Relaxed structures: SnGeSe4

The amount of Sb in a sheet of SnGeSe4 was varied, by putting it in place of one Sn atom in cells of 36 and 24 atoms. In each cell the atoms and the in-plane lattice relaxed.

Sb substituting for Sn in a sheet of SnGeSe4, 16.7% Sb, relaxed in r2SCAN (VASP):
36
Lattice="11.1771 6.4594 0 -11.1771 6.4594 0 0 0 16.1755" pbc="T T F"
Se -1.871 1.158 6.527
Se 1.871 1.158 6.527
Se -5.592 7.624 6.529
Se -1.854 7.628 6.529
Se 1.854 7.628 6.529
Se 5.592 7.624 6.529
Se -3.72 4.222 6.568
Se 0 4.226 6.581
Se 3.72 4.222 6.568
Se -3.726 10.692 6.579
Se 0 10.69 6.565
Se 3.726 10.692 6.579
Sb 0 0 8.088
Ge -5.589 3.23 8.088
Ge -1.875 3.247 8.088
Ge 1.875 3.247 8.088
Ge 5.589 3.23 8.088
Sn -7.432 6.459 8.088
Sn -3.724 6.459 8.088
Sn 0 6.459 8.088
Sn 3.724 6.459 8.088
Sn 7.432 6.459 8.088
Ge -1.875 9.671 8.088
Ge 1.875 9.671 8.088
Se -3.726 2.226 9.596
Se 0 2.229 9.61
Se 3.726 2.226 9.596
Se -5.592 5.295 9.647
Se -1.854 5.291 9.647
Se 1.854 5.291 9.647
Se 5.592 5.295 9.647
Se -3.72 8.697 9.607
Se 0 8.693 9.595
Se 3.72 8.697 9.607
Se -1.871 11.761 9.648
Se 1.871 11.761 9.648

Sb substituting for Sn in a sheet of SnGeSe4, 16.7% Sb, relaxed in PBEsol (GPAW):
36
Lattice="11.0611 6.3979 0 -11.0611 6.3979 0 0 0 16.1755" pbc="T T F"
Se -1.851 1.16 6.519
Se 1.851 1.16 6.519
Se -5.533 7.562 6.518
Se -1.834 7.563 6.517
Se 1.834 7.563 6.517
Se 5.533 7.562 6.518
Se -3.683 4.176 6.557
Se 0 4.18 6.57
Se 3.683 4.176 6.557
Se -3.686 10.584 6.568
Se 0 10.581 6.558
Se 3.686 10.584 6.568
Sb 0 0 8.088
Ge -5.531 3.199 8.088
Ge -1.855 3.216 8.088
Ge 1.855 3.216 8.088
Ge 5.531 3.199 8.088
Sn -7.354 6.398 8.088
Sn -3.684 6.398 8.088
Sn 0 6.398 8.088
Sn 3.684 6.398 8.088
Sn 7.354 6.398 8.088
Ge -1.855 9.58 8.088
Ge 1.855 9.58 8.088
Se -3.686 2.212 9.608
Se 0 2.215 9.617
Se 3.686 2.212 9.608
Se -3.683 8.62 9.618
Se 0 8.616 9.606
Se 3.683 8.62 9.618
Se -5.533 5.234 9.657
Se -1.834 5.233 9.659
Se 1.834 5.233 9.659
Se 5.533 5.234 9.657
Se -1.851 11.636 9.656
Se 1.851 11.636 9.656

Sb substituting for Sn in a sheet of SnGeSe4, 25% Sb, relaxed in r2SCAN (VASP):
24
Lattice="7.4457 6.4717 0 -7.4457 6.4717 0 0 0 16.1755" pbc="T T F"
Se -1.861 7.649 6.525
Se 1.861 7.649 6.525
Se -5.571 7.659 6.526
Se 5.571 7.659 6.526
Se -3.716 4.23 6.576
Se 0 4.23 6.585
Se 3.716 4.23 6.576
Se 0 10.691 6.562
Sb 0 0 8.088
Ge -1.868 3.252 8.092
Ge 1.868 3.252 8.092
Sn -3.711 6.472 8.088
Sn 0 6.472 8.088
Sn 3.711 6.472 8.088
Ge -1.868 9.691 8.083
Ge 1.868 9.691 8.083
Se 0 2.252 9.614
Se -5.571 5.284 9.65
Se 5.571 5.284 9.65
Se -3.716 8.714 9.6
Se 0 8.713 9.591
Se 3.716 8.714 9.6
Se -1.861 5.295 9.651
Se 1.861 5.295 9.651

Sb substituting for Sn in a sheet of SnGeSe4, 25% Sb, relaxed in PBEsol (GPAW):
24
Lattice="7.3661 6.4118 0 -7.3661 6.4118 0 0 0 16.1755" pbc="T T F"
Se -5.513 7.597 6.52
Se -1.84 7.586 6.51
Se 1.84 7.586 6.51
Se 5.513 7.597 6.52
Se -3.676 4.185 6.565
Se 0 4.183 6.577
Se 3.676 4.185 6.565
Se 0 10.592 6.552
Sb 0 0 8.088
Ge -1.848 3.22 8.096
Ge 1.848 3.22 8.096
Sn -3.669 6.412 8.088
Sn 0 6.412 8.088
Sn 3.669 6.412 8.088
Ge -1.848 9.603 8.08
Ge 1.848 9.603 8.08
Se 0 2.231 9.623
Se -3.676 8.638 9.611
Se 0 8.64 9.598
Se 3.676 8.638 9.611
Se -5.513 5.226 9.655
Se -1.84 5.237 9.665
Se 1.84 5.237 9.665
Se 5.513 5.226 9.655
